Monoclinic Hf7ZrSi8 from first principles

Hf7ZrSi8 was derived from HfSi (Pnma) by replacing 12.5% of the Hf by Zr in an ordered pattern.

The geometry is from r2SCAN (VASP, 450 eV cutoff) under symmetry constraints. Values from the machine-learned potential PET-MAD-S 1.6 follow a separate relaxation.

Computing times, on virtual CPUs of a shared Intel Xeon server
Method | k-points | One run
r2SCAN (VASP) | 5×5×5 | not given
r2SCAN (GPAW) | 5×5×5 | 6.8 min on 8 CPUs
MS-PBEl (VASP) | 5×5×5 | not given
PET-MAD-S 1.6 | n/a | under 1 s on 1 CPU
One run is the wall time to compute the 16-atom cell from scratch, at fixed geometry with those k-points, plus any analysis of its bands, orbitals and charges, which differs between methods.

The density of states is a broadened average over interpolated bands, and can be 20% or more from the value at the Fermi level itself.

The crystal is monoclinic, Cm (No. 8), with a = 10.465 Å, b = 7.549 Å, c = 6.877 Å, β = 90.1°. Its sites are Si 2a (0.1951, 0, 0.043), 2a (0.6937, 0, 0.042), 4b (0.0558, 0.251, 0.956), 4b (0.4444, 0.249, 0.458), 2a (0.3053, 0, 0.543), 2a (0.8054, 0, 0.544); Zr 2a (0.9380, 0, 0.176); Hf 2a (0.4380, 0, 0.176), 4b (0.3120, 0.250, 0.824), 4b (0.1878, 0.250, 0.325), 2a (0.0623, 0, 0.675), 2a (0.5622, 0, 0.675).

Property | r2SCAN | PET-MAD-S 1.6
Formation energy (eV/atom) | −0.870 | −0.875
Volume per atom (Å³) | 16.98 | 17.03
Bulk modulus (GPa) | n/a | 139
Density of states within 0.4 eV of E_F (states/eV per atom) | 0.26 | n/a

It has no band gap in r2SCAN, and the states at the Fermi level are mainly Hf d.

At 0 K, PET-MAD-S 1.6 finds no imaginary vibration in a supercell of 64 atoms.